Relaxed structures from a DFT study of B on Se's site in MoSe2 (P63/mmc)

They can include metastable forms and reference structures, such as a clean host or a free molecule. Learned potentials proposed many of the starting structures, and made any amorphous part.

A periodic cell (BMo18Se35, charge -1), relaxed in r2SCAN+rVV10:
54
Lattice="9.916 0 0 4.958 8.5875 0 0 0 13.0926" pbc="T T T"
Se 1.658 0.952 1.592
Se 4.96 0.954 1.594
Se 8.263 0.952 1.591
Se 3.309 3.818 1.597
Se 6.609 3.818 1.598
Se 9.917 3.821 1.589
Se 4.959 6.677 1.599
Se 8.267 6.679 1.593
Se 11.569 6.68 1.592
Mo 9.913 1.905 3.243
Mo 3.302 1.903 3.253
Mo 6.609 1.902 3.254
Mo 4.954 4.765 3.26
Mo 8.261 4.766 3.254
Mo 11.564 4.767 3.253
Mo 6.608 7.628 3.254
Mo 9.913 7.628 3.255
Mo 13.217 7.629 3.254
Se 1.651 0.957 4.908
Se 4.96 0.955 4.912
Se 8.271 0.956 4.909
Se 3.304 3.813 4.916
Se 6.614 3.812 4.915
Se 9.919 3.812 4.912
Se 4.959 6.682 4.914
Se 8.265 6.678 4.915
Se 11.571 6.678 4.915
Se 3.268 1.906 8.117
Se 6.646 1.906 8.116
Se 8.279 4.734 8.115
Se 11.549 4.736 8.119
Se 4.961 4.77 8.116
Se 9.912 7.627 8.128
Se 6.589 7.663 8.114
Se 13.24 7.665 8.117
B 9.915 1.905 8.923
Mo 1.684 0.94 9.818
Mo 8.249 0.948 9.813
Mo 4.963 0.977 9.773
Mo 3.312 3.819 9.769
Mo 6.617 3.818 9.77
Mo 9.919 3.849 9.818
Mo 4.964 6.683 9.768
Mo 8.245 6.668 9.771
Mo 11.593 6.672 9.772
Se 3.33 1.919 11.447
Se 6.588 1.916 11.447
Se 4.959 4.769 11.426
Se 8.24 4.783 11.447
Se 11.592 4.783 11.445
Se 6.612 7.603 11.445
Se 9.911 7.625 11.404
Se 13.219 7.607 11.442
Se 9.918 1.907 11.451

A periodic cell (BMo18Se35, charge +1), relaxed in r2SCAN+rVV10:
54
Lattice="9.916 0 0 4.958 8.5875 0 0 0 13.0926" pbc="T T T"
Se 1.656 0.952 1.615
Se 4.962 0.951 1.617
Se 8.266 0.952 1.618
Se 3.314 3.817 1.617
Se 6.612 3.817 1.617
Se 9.92 3.817 1.613
Se 4.962 6.679 1.619
Se 8.268 6.679 1.615
Se 11.57 6.681 1.618
Mo 3.304 1.904 3.271
Mo 6.606 1.904 3.276
Mo 9.915 1.904 3.271
Mo 4.958 4.768 3.277
Mo 8.261 4.768 3.273
Mo 11.565 4.766 3.271
Mo 6.609 7.629 3.276
Mo 9.913 7.628 3.28
Mo 13.219 7.628 3.278
Se 1.657 0.958 4.923
Se 4.958 0.957 4.927
Se 8.266 0.958 4.924
Se 3.309 3.818 4.923
Se 6.616 3.82 4.927
Se 9.919 3.82 4.925
Se 4.964 6.683 4.929
Se 8.263 6.68 4.931
Se 11.572 6.679 4.93
Se 3.285 1.923 8.07
Se 6.639 1.89 8.092
Se 8.291 4.727 8.098
Se 11.575 4.743 8.07
Se 4.949 4.762 8.126
Se 9.916 7.627 8.096
Se 6.588 7.682 8.096
Se 13.224 7.67 8.091
B 9.841 1.844 9.034
Mo 4.95 0.968 9.743
Mo 6.633 3.794 9.748
Mo 4.952 6.713 9.741
Mo 8.239 6.666 9.727
Mo 11.581 6.662 9.742
Mo 8.182 0.913 9.821
Mo 1.751 0.976 9.772
Mo 3.276 3.796 9.766
Mo 9.982 3.885 9.768
Se 9.929 1.915 11.378
Se 4.963 4.777 11.379
Se 8.27 4.787 11.407
Se 6.631 7.625 11.407
Se 9.91 7.622 11.38
Se 13.202 7.586 11.445
Se 3.333 1.915 11.463
Se 6.559 1.916 11.454
Se 11.587 4.788 11.456

A periodic cell (BMo18Se35, atomic moments summing to 0.9 μB), relaxed in r2SCAN+rVV10:
54
Lattice="9.916 0 0 4.958 8.5875 0 0 0 13.0926" pbc="T T T"
Se 1.658 0.952 1.605
Se 4.961 0.953 1.608
Se 8.265 0.952 1.605
Se 3.312 3.817 1.609
Se 6.611 3.818 1.61
Se 9.919 3.819 1.602
Se 4.962 6.678 1.611
Se 8.268 6.679 1.606
Se 11.57 6.68 1.607
Mo 3.303 1.903 3.264
Mo 6.608 1.903 3.265
Mo 9.915 1.904 3.257
Mo 4.956 4.766 3.27
Mo 8.262 4.766 3.265
Mo 11.566 4.766 3.263
Mo 6.609 7.628 3.266
Mo 9.914 7.628 3.268
Mo 13.218 7.628 3.266
Se 1.653 0.957 4.917
Se 4.96 0.956 4.921
Se 8.271 0.957 4.918
Se 3.307 3.815 4.922
Se 6.616 3.815 4.923
Se 9.92 3.814 4.921
Se 4.961 6.682 4.923
Se 8.266 6.678 4.925
Se 11.572 6.678 4.924
Se 3.279 1.914 8.103
Se 6.641 1.895 8.114
Se 8.286 4.733 8.118
Se 11.563 4.741 8.105
Se 4.957 4.766 8.135
Se 9.914 7.627 8.124
Se 6.59 7.671 8.117
Se 13.229 7.665 8.115
B 9.863 1.862 9.003
Mo 8.207 0.926 9.83
Mo 1.725 0.958 9.807
Mo 4.956 0.971 9.771
Mo 3.293 3.806 9.778
Mo 6.63 3.802 9.771
Mo 9.953 3.874 9.805
Mo 4.957 6.7 9.768
Mo 8.242 6.667 9.762
Mo 11.587 6.666 9.77
Se 9.925 1.912 11.419
Se 4.964 4.772 11.411
Se 8.258 4.786 11.44
Se 6.623 7.615 11.439
Se 9.911 7.623 11.405
Se 3.334 1.918 11.469
Se 6.572 1.915 11.466
Se 11.592 4.786 11.465
Se 13.21 7.594 11.459

A periodic cell (BMo38Se75, charge -1), relaxed in r2SCAN+rVV10:
114
Lattice="-11.5687 -8.5875 0 -13.2214 5.725 0 -6.6107 0 -13.0926" pbc="T T T"
Se -16.524 -7.634 -11.485
Se -24.791 -4.773 -11.482
Se -21.484 -4.77 -11.48
Se -18.179 -4.77 -11.483
Se -14.874 -4.771 -11.481
Se -26.442 -1.907 -11.482
Se -23.137 -1.908 -11.481
Se -19.831 -1.91 -11.482
Se -16.528 -1.909 -11.482
Se -13.222 -1.908 -11.48
Se -9.916 -1.907 -11.482
Se -24.789 0.956 -11.481
Se -21.484 0.954 -11.483
Se -18.18 0.955 -11.482
Se -14.876 0.953 -11.482
Se -11.568 0.954 -11.482
Se -8.266 0.953 -11.484
Se -19.834 3.818 -11.481
Se -16.528 3.818 -11.481
Mo -18.179 -6.68 -9.828
Mo -14.874 -6.679 -9.82
Mo -26.442 -3.816 -9.822
Mo -23.137 -3.817 -9.821
Mo -19.83 -3.818 -9.819
Mo -16.528 -3.818 -9.819
Mo -13.222 -3.816 -9.82
Mo -24.79 -0.952 -9.821
Mo -21.484 -0.954 -9.821
Mo -18.179 -0.953 -9.82
Mo -14.875 -0.955 -9.821
Mo -11.569 -0.954 -9.821
Mo -8.263 -0.951 -9.819
Mo -23.136 1.91 -9.821
Mo -19.832 1.911 -9.82
Mo -16.527 1.91 -9.822
Mo -13.221 1.907 -9.821
Mo -9.914 1.909 -9.82
Mo -18.18 4.773 -9.819
Se -16.532 -7.63 -8.159
Se -21.484 -4.771 -8.158
Se -18.179 -4.779 -8.158
Se -14.874 -4.772 -8.159
Se -11.568 -4.769 -8.16
Se -26.442 -1.908 -8.16
Se -23.138 -1.909 -8.161
Se -19.832 -1.909 -8.161
Se -16.528 -1.91 -8.16
Se -13.222 -1.908 -8.159
Se -9.915 -1.906 -8.16
Se -21.484 0.954 -8.16
Se -18.179 0.956 -8.161
Se -14.875 0.954 -8.161
Se -11.568 0.954 -8.161
Se -8.258 0.958 -8.158
Se -19.833 3.819 -8.158
Se -16.527 3.819 -8.161
Se -13.222 3.815 -8.161
Se -11.577 -6.674 -4.967
Se -23.137 -3.817 -4.959
Se -13.221 -3.816 -4.959
Se -9.908 -3.809 -4.967
Se -21.484 -0.962 -4.968
Se -18.177 -0.973 -4.956
Se -14.87 -0.961 -4.969
Se -11.55 -0.944 -4.956
Se -19.829 1.908 -4.958
Se -16.532 1.912 -4.967
Se -13.214 1.915 -4.968
Se -14.89 4.781 -4.957
Se -14.923 -6.676 -4.945
Se -19.809 -3.86 -4.945
Se -16.548 -3.863 -4.946
Se -8.234 -0.91 -4.947
Se -4.984 -0.915 -4.946
Se -9.867 1.915 -4.947
B -6.616 1.905 -4.127
Mo -13.225 -7.619 -3.298
Mo -21.493 -4.765 -3.291
Mo -14.866 -4.767 -3.29
Mo -11.562 -4.767 -3.307
Mo -8.264 -4.776 -3.307
Mo -23.143 -1.903 -3.308
Mo -19.843 -1.919 -3.299
Mo -16.512 -1.919 -3.3
Mo -13.212 -1.902 -3.307
Mo -9.899 -1.911 -3.297
Mo -6.61 -1.916 -3.291
Mo -18.176 0.944 -3.306
Mo -14.872 0.955 -3.313
Mo -11.565 0.97 -3.298
Mo -16.541 3.812 -3.298
Mo -13.23 3.822 -3.307
Mo -18.179 -4.742 -3.235
Mo -8.285 0.943 -3.238
Mo -4.935 0.939 -3.237
Se -18.177 -0.965 -1.652
Se -14.846 -6.665 -1.612
Se -11.566 -6.672 -1.645
Se -23.152 -3.807 -1.643
Se -19.86 -3.797 -1.611
Se -16.497 -3.795 -1.611
Se -13.208 -3.807 -1.643
Se -9.911 -3.82 -1.645
Se -6.607 -3.832 -1.644
Se -21.49 -0.953 -1.645
Se -8.264 -0.983 -1.611
Se -4.956 -0.989 -1.611
Se -14.864 -0.947 -1.65
Se -11.558 -0.946 -1.65
Se -16.524 1.9 -1.648
Se -13.229 1.915 -1.649
Se -9.945 1.925 -1.612
Se -6.609 1.911 -1.597
Se -14.883 4.776 -1.65

A periodic cell (BMo38Se75, atomic moments summing to 0.9 μB), relaxed in r2SCAN+rVV10:
114
Lattice="-11.5687 -8.5875 0 -13.2214 5.725 0 -6.6107 0 -13.0926" pbc="T T T"
Se -16.524 -7.633 -11.491
Se -24.789 -4.771 -11.488
Se -21.483 -4.769 -11.485
Se -18.179 -4.769 -11.491
Se -14.875 -4.77 -11.488
Se -26.441 -1.906 -11.489
Se -23.136 -1.907 -11.486
Se -19.831 -1.908 -11.487
Se -16.53 -1.908 -11.488
Se -13.222 -1.908 -11.488
Se -9.915 -1.908 -11.489
Se -24.79 0.955 -11.489
Se -21.484 0.954 -11.487
Se -18.181 0.956 -11.485
Se -14.876 0.955 -11.489
Se -11.566 0.955 -11.488
Se -8.264 0.953 -11.489
Se -19.833 3.818 -11.486
Se -16.527 3.82 -11.486
Mo -18.179 -6.679 -9.836
Mo -14.875 -6.679 -9.829
Mo -26.442 -3.815 -9.829
Mo -23.137 -3.817 -9.827
Mo -19.83 -3.817 -9.827
Mo -16.529 -3.818 -9.829
Mo -13.222 -3.816 -9.829
Mo -24.79 -0.952 -9.828
Mo -21.484 -0.954 -9.827
Mo -18.181 -0.953 -9.826
Mo -14.876 -0.955 -9.83
Mo -11.569 -0.954 -9.83
Mo -8.264 -0.952 -9.827
Mo -23.137 1.909 -9.829
Mo -19.833 1.911 -9.826
Mo -16.528 1.91 -9.829
Mo -13.221 1.908 -9.829
Mo -9.913 1.909 -9.827
Mo -18.18 4.774 -9.828
Se -16.531 -7.63 -8.17
Se -21.484 -4.77 -8.167
Se -18.179 -4.778 -8.169
Se -14.875 -4.771 -8.171
Se -11.569 -4.768 -8.17
Se -26.443 -1.907 -8.17
Se -23.139 -1.907 -8.169
Se -19.832 -1.909 -8.168
Se -16.528 -1.909 -8.17
Se -13.222 -1.908 -8.17
Se -9.915 -1.907 -8.171
Se -21.485 0.955 -8.169
Se -18.18 0.957 -8.168
Se -14.874 0.954 -8.172
Se -11.567 0.954 -8.171
Se -8.256 0.959 -8.168
Se -19.833 3.82 -8.167
Se -16.527 3.819 -8.17
Se -13.222 3.816 -8.17
Se -14.905 -6.671 -4.964
Se -11.573 -6.68 -4.969
Se -16.534 -3.856 -4.959
Se -23.133 -3.825 -4.962
Se -13.232 -3.824 -4.955
Se -9.918 -3.811 -4.969
Se -21.485 -0.958 -4.975
Se -18.179 -0.967 -4.967
Se -14.875 -0.96 -4.973
Se -11.566 -0.952 -4.959
Se -8.255 -0.916 -4.952
Se -19.837 1.914 -4.965
Se -16.536 1.913 -4.977
Se -13.221 1.908 -4.972
Se -9.886 1.901 -4.955
Se -14.884 4.776 -4.966
Se -19.806 -3.866 -4.94
Se -4.985 -0.905 -4.944
B -6.672 1.853 -4.048
Mo -13.223 -7.625 -3.304
Mo -21.492 -4.785 -3.295
Mo -14.882 -4.781 -3.287
Mo -11.566 -4.774 -3.309
Mo -8.268 -4.773 -3.313
Mo -23.136 -1.907 -3.313
Mo -19.843 -1.916 -3.31
Mo -16.518 -1.917 -3.308
Mo -13.224 -1.906 -3.308
Mo -9.914 -1.913 -3.298
Mo -6.623 -1.908 -3.298
Mo -18.18 0.95 -3.316
Mo -14.881 0.954 -3.319
Mo -11.575 0.96 -3.299
Mo -16.539 3.813 -3.31
Mo -13.229 3.817 -3.312
Mo -18.142 -4.725 -3.249
Mo -8.336 0.923 -3.226
Mo -4.892 0.968 -3.248
Se -23.149 -3.812 -1.651
Se -6.61 -3.828 -1.652
Se -21.488 -0.952 -1.652
Se -18.18 -0.96 -1.658
Se -14.875 -0.945 -1.653
Se -16.531 1.902 -1.656
Se -13.241 1.909 -1.652
Se -14.881 4.77 -1.654
Se -14.829 -6.667 -1.594
Se -11.562 -6.682 -1.65
Se -19.846 -3.799 -1.627
Se -16.497 -3.787 -1.6
Se -13.216 -3.814 -1.646
Se -9.919 -3.826 -1.647
Se -11.575 -0.956 -1.647
Se -8.275 -1.001 -1.601
Se -4.951 -0.975 -1.628
Se -9.971 1.925 -1.595
Se -6.607 1.913 -1.625

A periodic cell (BMo18Se35, charge +1), relaxed in HSE06:
54
Lattice="9.916 0 0 4.958 8.5875 0 0 0 13.0926" pbc="T T T"
Se 4.961 0.949 1.638
Se 1.655 0.951 1.635
Se 8.265 0.951 1.638
Se 3.313 3.817 1.638
Se 6.611 3.816 1.638
Se 9.919 3.815 1.636
Se 4.961 6.678 1.64
Se 8.266 6.679 1.638
Se 11.57 6.68 1.641
Mo 3.304 1.904 3.271
Mo 6.606 1.905 3.276
Mo 9.915 1.903 3.271
Mo 4.958 4.768 3.277
Mo 8.261 4.768 3.273
Mo 11.565 4.766 3.271
Mo 6.608 7.629 3.276
Mo 9.913 7.628 3.28
Mo 13.22 7.629 3.278
Se 1.656 0.958 4.903
Se 4.957 0.956 4.906
Se 8.265 0.957 4.904
Se 3.307 3.818 4.902
Se 6.615 3.819 4.906
Se 9.918 3.818 4.902
Se 4.962 6.681 4.909
Se 8.261 6.679 4.908
Se 11.571 6.678 4.907
Se 3.286 1.923 8.094
Se 6.64 1.891 8.116
Se 8.292 4.727 8.119
Se 11.577 4.744 8.091
Se 4.951 4.763 8.15
Se 9.918 7.629 8.117
Se 6.59 7.683 8.117
Se 13.225 7.671 8.111
B 9.842 1.845 9.054
Mo 4.949 0.968 9.743
Mo 6.634 3.794 9.748
Mo 4.952 6.714 9.741
Mo 8.239 6.665 9.727
Mo 11.581 6.662 9.742
Mo 8.183 0.912 9.821
Mo 1.75 0.975 9.772
Mo 3.275 3.796 9.766
Mo 9.982 3.885 9.768
Se 3.334 1.916 11.44
Se 6.561 1.917 11.43
Se 9.93 1.916 11.358
Se 4.965 4.779 11.356
Se 8.27 4.787 11.386
Se 11.589 4.788 11.435
Se 6.633 7.626 11.387
Se 9.911 7.624 11.359
Se 13.203 7.586 11.425

A periodic cell (BMo18Se35, charge -1), relaxed in HSE06:
54
Lattice="9.916 0 0 4.958 8.5875 0 0 0 13.0926" pbc="T T T"
Se 1.657 0.951 1.612
Se 4.959 0.953 1.615
Se 8.261 0.951 1.612
Se 3.307 3.817 1.619
Se 6.608 3.817 1.619
Se 9.916 3.819 1.612
Se 4.958 6.675 1.619
Se 8.265 6.678 1.616
Se 11.568 6.679 1.615
Mo 9.914 1.903 3.243
Mo 3.302 1.903 3.253
Mo 6.609 1.902 3.254
Mo 4.954 4.765 3.26
Mo 8.261 4.766 3.254
Mo 11.565 4.767 3.253
Mo 6.607 7.629 3.254
Mo 9.913 7.629 3.255
Mo 13.218 7.63 3.254
Se 1.649 0.956 4.888
Se 4.959 0.954 4.891
Se 8.27 0.956 4.888
Se 3.302 3.812 4.895
Se 6.614 3.812 4.894
Se 9.918 3.811 4.889
Se 4.958 6.681 4.894
Se 8.264 6.677 4.891
Se 11.57 6.677 4.892
Se 3.269 1.907 8.141
Se 6.648 1.907 8.139
Se 8.28 4.735 8.136
Se 11.551 4.736 8.14
Se 4.962 4.772 8.139
Se 9.913 7.629 8.149
Se 6.591 7.664 8.134
Se 13.241 7.666 8.137
B 9.916 1.907 8.943
Mo 1.683 0.939 9.818
Mo 8.25 0.947 9.813
Mo 4.963 0.977 9.773
Mo 3.311 3.819 9.769
Mo 6.617 3.818 9.77
Mo 9.919 3.849 9.818
Mo 4.964 6.685 9.768
Mo 8.245 6.668 9.771
Mo 11.593 6.672 9.772
Se 3.331 1.92 11.424
Se 6.589 1.917 11.424
Se 9.92 1.908 11.43
Se 4.96 4.771 11.403
Se 8.241 4.784 11.426
Se 11.594 4.784 11.424
Se 6.614 7.604 11.425
Se 9.912 7.627 11.383
Se 13.22 7.608 11.422

A periodic cell (BMo18Se35, net moment 1 μB), relaxed in HSE06:
54
Lattice="9.916 0 0 4.958 8.5875 0 0 0 13.0926" pbc="T T T"
Se 1.657 0.952 1.619
Se 4.96 0.952 1.623
Se 8.262 0.952 1.619
Se 3.31 3.818 1.624
Se 6.611 3.817 1.625
Se 9.918 3.818 1.618
Se 4.96 6.678 1.624
Se 8.265 6.679 1.623
Se 11.569 6.68 1.624
Mo 9.915 1.904 3.25
Mo 3.303 1.904 3.258
Mo 6.609 1.903 3.259
Mo 4.956 4.767 3.263
Mo 8.262 4.766 3.259
Mo 11.566 4.766 3.257
Mo 6.608 7.63 3.259
Mo 9.913 7.629 3.261
Mo 13.219 7.63 3.259
Se 1.651 0.957 4.891
Se 4.959 0.954 4.894
Se 8.27 0.957 4.892
Se 3.305 3.815 4.895
Se 6.615 3.814 4.896
Se 9.918 3.812 4.891
Se 4.96 6.681 4.897
Se 8.264 6.678 4.896
Se 11.571 6.678 4.894
Se 3.281 1.917 8.13
Se 6.639 1.895 8.14
Se 8.29 4.735 8.141
Se 11.567 4.742 8.127
Se 9.913 7.628 8.146
Se 6.595 7.673 8.14
Se 13.226 7.662 8.137
Se 4.959 4.769 8.161
B 9.857 1.867 9.008
Mo 8.209 0.923 9.832
Mo 1.718 0.962 9.809
Mo 4.954 0.971 9.776
Mo 3.29 3.807 9.781
Mo 6.631 3.801 9.773
Mo 9.956 3.868 9.807
Mo 4.955 6.704 9.771
Mo 8.246 6.669 9.767
Mo 11.584 6.665 9.775
Se 3.329 1.916 11.447
Se 6.573 1.915 11.444
Se 9.926 1.913 11.402
Se 4.966 4.774 11.389
Se 8.259 4.785 11.423
Se 11.589 4.783 11.447
Se 6.622 7.618 11.423
Se 9.911 7.625 11.389
Se 13.21 7.593 11.443

A periodic cell (BMo18Se35, charge +1), relaxed in DD-RSH-CAM:
54
Lattice="9.916 0 0 4.958 8.5875 0 0 0 13.0926" pbc="T T T"
Se 4.961 0.95 1.638
Se 1.655 0.951 1.635
Se 8.265 0.952 1.637
Se 3.313 3.817 1.637
Se 6.611 3.817 1.637
Se 9.919 3.815 1.636
Se 4.961 6.678 1.639
Se 8.266 6.679 1.637
Se 11.57 6.68 1.641
Mo 3.304 1.904 3.271
Mo 6.606 1.904 3.276
Mo 9.915 1.903 3.271
Mo 4.958 4.768 3.277
Mo 8.261 4.768 3.273
Mo 11.565 4.765 3.271
Mo 6.608 7.629 3.276
Mo 9.913 7.628 3.28
Mo 13.22 7.629 3.278
Se 1.656 0.958 4.904
Se 4.957 0.956 4.906
Se 8.265 0.957 4.905
Se 3.307 3.818 4.902
Se 6.615 3.819 4.907
Se 9.918 3.819 4.903
Se 4.963 6.681 4.909
Se 8.262 6.679 4.909
Se 11.571 6.678 4.908
Se 3.285 1.923 8.093
Se 6.64 1.89 8.115
Se 8.291 4.727 8.118
Se 11.577 4.743 8.09
Se 4.95 4.763 8.149
Se 9.917 7.628 8.117
Se 6.59 7.683 8.116
Se 13.225 7.671 8.111
B 9.842 1.845 9.054
Mo 4.949 0.968 9.743
Mo 6.634 3.794 9.748
Mo 4.952 6.714 9.741
Mo 8.239 6.666 9.727
Mo 11.581 6.662 9.742
Mo 8.183 0.912 9.821
Mo 1.75 0.976 9.772
Mo 3.275 3.796 9.766
Mo 9.982 3.885 9.768
Se 3.334 1.916 11.441
Se 6.561 1.917 11.431
Se 9.93 1.916 11.358
Se 4.964 4.779 11.357
Se 8.27 4.787 11.386
Se 11.589 4.788 11.436
Se 6.632 7.626 11.387
Se 9.911 7.623 11.36
Se 13.203 7.586 11.426

A periodic cell (BMo18Se35, charge -1), relaxed in DD-RSH-CAM:
54
Lattice="9.916 0 0 4.958 8.5875 0 0 0 13.0926" pbc="T T T"
Se 1.657 0.951 1.611
Se 4.959 0.953 1.614
Se 8.261 0.951 1.611
Se 3.308 3.817 1.618
Se 6.609 3.817 1.618
Se 9.916 3.819 1.611
Se 4.958 6.676 1.618
Se 8.265 6.678 1.615
Se 11.568 6.679 1.614
Mo 9.913 1.903 3.243
Mo 3.302 1.903 3.253
Mo 6.609 1.902 3.254
Mo 4.954 4.765 3.26
Mo 8.261 4.765 3.254
Mo 11.565 4.767 3.253
Mo 6.607 7.629 3.254
Mo 9.913 7.629 3.255
Mo 13.218 7.629 3.254
Se 1.65 0.956 4.888
Se 4.959 0.954 4.892
Se 8.27 0.956 4.889
Se 3.302 3.813 4.895
Se 6.614 3.812 4.895
Se 9.918 3.811 4.89
Se 4.958 6.681 4.895
Se 8.264 6.678 4.892
Se 11.57 6.677 4.893
Se 3.269 1.907 8.14
Se 6.648 1.906 8.138
Se 8.28 4.735 8.135
Se 11.55 4.736 8.139
Se 4.962 4.772 8.139
Se 9.913 7.629 8.148
Se 6.591 7.664 8.134
Se 13.241 7.666 8.136
B 9.916 1.906 8.943
Mo 1.683 0.94 9.818
Mo 8.25 0.947 9.813
Mo 4.964 0.977 9.773
Mo 3.311 3.819 9.769
Mo 6.617 3.818 9.77
Mo 9.919 3.849 9.818
Mo 4.964 6.685 9.768
Mo 8.245 6.668 9.771
Mo 11.593 6.672 9.772
Se 3.331 1.92 11.425
Se 6.589 1.917 11.425
Se 9.919 1.908 11.431
Se 4.96 4.771 11.404
Se 8.241 4.784 11.427
Se 11.594 4.784 11.424
Se 6.613 7.604 11.426
Se 9.912 7.627 11.383
Se 13.22 7.608 11.423

A periodic cell (BMo18Se35, net moment 1 μB), relaxed in DD-RSH-CAM:
54
Lattice="9.916 0 0 4.958 8.5875 0 0 0 13.0926" pbc="T T T"
Se 1.657 0.952 1.618
Se 4.96 0.952 1.622
Se 8.263 0.952 1.618
Se 3.31 3.818 1.623
Se 6.611 3.818 1.624
Se 9.918 3.819 1.618
Se 4.96 6.678 1.624
Se 8.265 6.679 1.622
Se 11.569 6.68 1.623
Mo 9.914 1.904 3.25
Mo 3.303 1.904 3.258
Mo 6.609 1.903 3.259
Mo 4.956 4.767 3.263
Mo 8.262 4.766 3.259
Mo 11.566 4.766 3.257
Mo 6.608 7.63 3.259
Mo 9.913 7.629 3.261
Mo 13.219 7.63 3.259
Se 1.651 0.957 4.892
Se 4.959 0.954 4.895
Se 8.27 0.957 4.893
Se 3.305 3.815 4.895
Se 6.615 3.815 4.897
Se 9.919 3.812 4.892
Se 4.96 6.681 4.897
Se 8.264 6.678 4.896
Se 11.571 6.678 4.895
Se 3.281 1.917 8.129
Se 6.639 1.895 8.139
Se 8.29 4.735 8.14
Se 11.567 4.742 8.126
Se 9.913 7.628 8.146
Se 6.595 7.673 8.139
Se 13.226 7.662 8.137
Se 4.958 4.769 8.16
B 9.857 1.867 9.007
Mo 8.209 0.924 9.832
Mo 1.718 0.963 9.809
Mo 4.954 0.971 9.776
Mo 3.29 3.807 9.781
Mo 6.631 3.801 9.773
Mo 9.956 3.869 9.807
Mo 4.955 6.704 9.771
Mo 8.247 6.669 9.767
Mo 11.584 6.665 9.775
Se 3.329 1.916 11.448
Se 6.573 1.915 11.445
Se 9.926 1.913 11.403
Se 4.965 4.774 11.389
Se 8.259 4.785 11.423
Se 11.589 4.783 11.448
Se 6.622 7.618 11.423
Se 9.91 7.624 11.39
Se 13.21 7.593 11.443
